Computed properties of Ti2Pd2Ni2InAl (P-4m2)

Ti2Pd2Ni2InAl was derived from Ti2Pd2Au2InAl (P-4m2) by replacing Au by Ni.

We optimised the atoms and lattice with plane-wave r2SCAN in our DFT code, keeping the symmetry. For comparison we relaxed it with the hybrid HSE06 (our DFT code), PBEsol (our DFT code) and the machine-learned potential PET-OMat-S.

Computing times, on virtual CPUs of a shared AMD EPYC server
Method | k-points | One run
r2SCAN (our DFT code) | 9×9×6 | 1.8 min on 1 CPU
r2SCAN (VASP) | 9×9×6 | not given
PBEsol (our DFT code) | 9×9×6 | 56 s on 1 CPU
r2SCAN (our DFT code, second run) | 9×9×6 | 65 s on 1 CPU
HSE06 (our DFT code) | 7×7×5 | 92 s on 4 CPUs
PET-OMat-S | n/a | under 1 s on 1 CPU
One run is the wall time to compute the 8-atom cell from scratch, at fixed geometry with those k-points, plus any analysis of its bands, orbitals and charges, which differs between methods.

The properties listed below are for a state with no moment on Ni. HSE06 tends to make a metal's bands too wide and its moments too large, so a GGA is often nearer to measurement. The density of states is a broadened average over interpolated bands, and can be 20% or more from the value at the Fermi level itself.

The crystal is tetragonal (P-4m2). Its primitive cell in extended XYZ format, in Å:
8
Lattice="4.2856 0 0 0 4.2856 0 0 0 6.3329" pbc="T T T"
Al 0 0 3.166
Ti 0 0 0
Ti 2.143 2.143 3.166
Pd 0 2.143 1.713
Pd 2.143 0 4.62
In 2.143 2.143 0
Ni 0 2.143 4.619
Ni 2.143 0 1.714

Property | Method and value
Formation energy (eV/atom) | r2SCAN gives −0.573, HSE06 gives −0.630, PBEsol gives −0.573, PET-OMat-S gives −0.545
Volume per atom (Å³) | r2SCAN gives 14.54, HSE06 gives 14.50, PBEsol gives 14.32, PET-OMat-S gives 14.88
Bulk modulus (GPa) | PBEsol gives 168, PET-OMat-S gives 147
Density of states at E_F (states/eV per atom) | r2SCAN gives 0.76, HSE06 gives 0.55, PBEsol gives 0.79
Shear modulus (GPa) | PBEsol gives 47, PET-OMat-S gives 38
Debye temperature from elasticity (K) | PBEsol gives 329, PET-OMat-S gives 299
Highest phonon at Γ (cm⁻¹) | PBEsol gives 313, PET-OMat-S gives 293

It has no band gap in r2SCAN, and the states at the Fermi level are mainly Ti d and Ni d. It has none in HSE06 either.

At 0 K, PET-OMat-S finds it unstable, with imaginary vibration in a supercell of 64 atoms (down to 25i cm⁻¹).